Relaxed structures: Sr2Cu

The outermost plane of Cu on both faces of a (110) film of Sr2Cu was replaced by Mg, Pd or Au. The film has 9 atoms in its cell. They relaxed, at the in-plane lattice that an earlier step gave it.

A (110) film of Sr2Cu, about 8 Å thick, relaxed in PBEsol:
9
Lattice="7.4202 0.0009 0 -1.9356 4.997 0 0 0 18.3595" pbc="T T F"
Sr 1.702 0.659 6.476
Sr 3.783 4.339 6.476
Cu -0.968 2.498 6.784
Cu 0 0 9.18
Sr 4.727 1.831 9.18
Sr 0.758 3.167 9.18
Cu -0.968 2.498 11.576
Sr 1.702 0.659 11.884
Sr 3.783 4.339 11.884

A (110) film of Sr2Cu, about 8 Å thick, relaxed in r2SCAN:
9
Lattice="7.4202 0.0009 0 -1.9356 4.997 0 0 0 18.3595" pbc="T T F"
Sr 1.705 0.661 6.384
Sr 3.779 4.337 6.384
Cu -0.968 2.498 6.716
Cu 0 0 9.18
Sr 4.735 1.834 9.18
Sr 0.75 3.164 9.18
Cu -0.968 2.498 11.643
Sr 1.705 0.661 11.975
Sr 3.779 4.337 11.975

A (110) film of Sr2Cu, about 8 Å thick, with Mg for the outermost Cu, relaxed in PBEsol:
9
Lattice="7.4202 0.0009 0 -1.9356 4.997 0 0 0 18.4075" pbc="T T F"
Mg -0.968 2.498 6.222
Sr 1.848 0.716 6.505
Sr 3.636 4.282 6.505
Cu 0 0 9.204
Sr 4.757 1.843 9.204
Sr 0.727 3.155 9.204
Sr 1.848 0.716 11.903
Sr 3.636 4.282 11.903
Mg -0.968 2.498 12.186

A (110) film of Sr2Cu, about 8 Å thick, with Mg for the outermost Cu, relaxed in r2SCAN:
9
Lattice="7.4202 0.0009 0 -1.9356 4.997 0 0 0 18.4075" pbc="T T F"
Mg -0.968 2.498 6.128
Sr 1.852 0.718 6.395
Sr 3.632 4.28 6.395
Cu 0 0 9.204
Sr 4.765 1.846 9.204
Sr 0.72 3.152 9.204
Sr 1.852 0.718 12.013
Sr 3.632 4.28 12.013
Mg -0.968 2.498 12.279

A (110) film of Sr2Cu, about 8 Å thick, with Pd for the outermost Cu, relaxed in PBEsol:
9
Lattice="7.4202 0.0009 0 -1.9356 4.997 0 0 0 18.4075" pbc="T T F"
Sr 1.663 0.644 6.446
Sr 3.822 4.354 6.446
Pd -0.968 2.498 6.83
Cu 0 0 9.204
Sr 4.761 1.844 9.204
Sr 0.724 3.154 9.204
Pd -0.968 2.498 11.577
Sr 1.663 0.644 11.961
Sr 3.822 4.354 11.961

A (110) film of Sr2Cu, about 8 Å thick, with Pd for the outermost Cu, relaxed in r2SCAN:
9
Lattice="7.4202 0.0009 0 -1.9356 4.997 0 0 0 18.4075" pbc="T T F"
Sr 1.672 0.648 6.368
Sr 3.812 4.35 6.368
Pd -0.968 2.498 6.766
Cu 0 0 9.204
Sr 4.759 1.844 9.204
Sr 0.725 3.154 9.204
Pd -0.968 2.498 11.642
Sr 1.672 0.648 12.04
Sr 3.812 4.35 12.04

A (110) film of Sr2Cu, about 8 Å thick, with Au for the outermost Cu, relaxed in PBEsol:
9
Lattice="7.4202 0.0009 0 -1.9356 4.997 0 0 0 18.4075" pbc="T T F"
Sr 1.693 0.656 6.454
Sr 3.791 4.342 6.454
Au -0.968 2.498 6.748
Cu 0 0 9.204
Sr 4.719 1.828 9.204
Sr 0.766 3.17 9.204
Au -0.968 2.498 11.66
Sr 1.693 0.656 11.953
Sr 3.791 4.342 11.953

A (110) film of Sr2Cu, about 8 Å thick, with Au for the outermost Cu, relaxed in r2SCAN:
9
Lattice="7.4202 0.0009 0 -1.9356 4.997 0 0 0 18.4075" pbc="T T F"
Sr 1.7 0.658 6.363
Sr 3.785 4.339 6.363
Au -0.968 2.498 6.68
Cu 0 0 9.204
Sr 4.726 1.831 9.204
Sr 0.758 3.167 9.204
Au -0.968 2.498 11.728
Sr 1.7 0.658 12.045
Sr 3.785 4.339 12.045
